Relaxed structures: NiSi

The outermost plane of Ni on both faces of a (001) film of NiSi was replaced by Ti, Pd or Pt. The film has 16 atoms in its cell. They relaxed, at the in-plane lattice that an earlier step gave it.

A (001) film of NiSi, about 11 Å thick, relaxed in revPBE (SIESTA):
16
Lattice="5.1169 0 0 0 3.3522 0 0 0 23.0559" pbc="T T F"
Si 4.189 2.514 6.369
Ni 2.649 0.838 6.93
Ni 0.05 0.838 7.595
Si 1.644 2.514 8.143
Si 3.473 0.838 9.12
Ni 5.079 2.514 9.754
Ni 2.515 2.514 10.434
Si 0.906 0.838 11.063
Si 4.211 2.514 11.993
Ni 2.602 0.838 12.621
Ni 0.038 0.838 13.302
Si 1.644 2.514 13.936
Si 3.473 0.838 14.913
Ni 5.067 2.514 15.46
Ni 2.468 2.514 16.126
Si 0.928 0.838 16.687

A (001) film of NiSi, about 11 Å thick, with Ti for the outermost Ni, relaxed in PBEsol (VASP):
16
Lattice="5.1169 0 0 0 3.3522 0 0 0 22.5723" pbc="T T F"
Si 4.727 2.514 6.207
Ti 2.63 0.838 6.411
Ni 0.067 0.838 7.576
Si 1.66 2.514 8.035
Si 3.421 0.838 8.919
Ni 5.062 2.514 9.58
Ni 2.515 2.514 10.26
Si 0.926 0.838 10.794
Si 4.19 2.514 11.778
Ni 2.602 0.838 12.312
Ni 0.055 0.838 12.992
Si 1.696 2.514 13.654
Si 3.457 0.838 14.538
Ni 5.05 2.514 14.996
Ti 2.487 2.514 16.161
Si 0.39 0.838 16.365

A (001) film of NiSi, about 11 Å thick, with Pd for the outermost Ni, relaxed in PBEsol (VASP):
16
Lattice="5.1169 0 0 0 3.3522 0 0 0 22.5723" pbc="T T F"
Si 4.46 2.514 6.262
Pd 2.685 0.838 6.679
Ni 0.077 0.838 7.556
Si 1.607 2.514 8.024
Si 3.503 0.838 9.026
Ni 5.068 2.514 9.58
Ni 2.511 2.514 10.238
Si 0.919 0.838 10.81
Si 4.198 2.514 11.763
Ni 2.606 0.838 12.334
Ni 0.049 0.838 12.993
Si 1.614 2.514 13.546
Si 3.51 0.838 14.548
Ni 5.04 2.514 15.016
Pd 2.432 2.514 15.893
Si 0.657 0.838 16.311

A (001) film of NiSi, about 11 Å thick, with Pd for the outermost Ni, relaxed in revPBE (SIESTA):
16
Lattice="5.1169 0 0 0 3.3522 0 0 0 22.5723" pbc="T T F"
Si 4.574 2.514 5.943
Pd 2.692 0.838 6.469
Ni 0.075 0.838 7.403
Si 1.636 2.514 7.909
Si 3.485 0.838 8.878
Ni 5.081 2.514 9.518
Ni 2.516 2.514 10.178
Si 0.909 0.838 10.825
Si 4.208 2.514 11.747
Ni 2.601 0.838 12.395
Ni 0.036 0.838 13.054
Si 1.631 2.514 13.694
Si 3.481 0.838 14.664
Ni 5.042 2.514 15.169
Pd 2.425 2.514 16.103
Si 0.543 0.838 16.63

A (001) film of NiSi, about 11 Å thick, with Pt for the outermost Ni, relaxed in PBEsol (VASP):
16
Lattice="5.1169 0 0 0 3.3522 0 0 0 22.5723" pbc="T T F"
Si 4.397 2.514 6.18
Pt 2.668 0.838 6.728
Ni 0.067 0.838 7.493
Si 1.581 2.514 8.036
Si 3.523 0.838 9.034
Ni 5.063 2.514 9.575
Ni 2.511 2.514 10.232
Si 0.92 0.838 10.81
Si 4.196 2.514 11.762
Ni 2.606 0.838 12.34
Ni 0.054 0.838 12.997
Si 1.594 2.514 13.538
Si 3.536 0.838 14.536
Ni 5.05 2.514 15.079
Pt 2.449 2.514 15.845
Si 0.72 0.838 16.392

A (001) film of NiSi, about 11 Å thick, with Pt for the outermost Ni, relaxed in revPBE (SIESTA):
16
Lattice="5.1169 0 0 0 3.3522 0 0 0 22.5723" pbc="T T F"
Si 4.473 2.514 5.866
Pt 2.675 0.838 6.534
Ni 0.066 0.838 7.337
Si 1.606 2.514 7.919
Si 3.508 0.838 8.887
Ni 5.075 2.514 9.514
Ni 2.516 2.514 10.166
Si 0.91 0.838 10.827
Si 4.206 2.514 11.745
Ni 2.601 0.838 12.407
Ni 0.042 0.838 13.058
Si 1.609 2.514 13.686
Si 3.511 0.838 14.654
Ni 5.051 2.514 15.235
Pt 2.442 2.514 16.038
Si 0.644 0.838 16.706
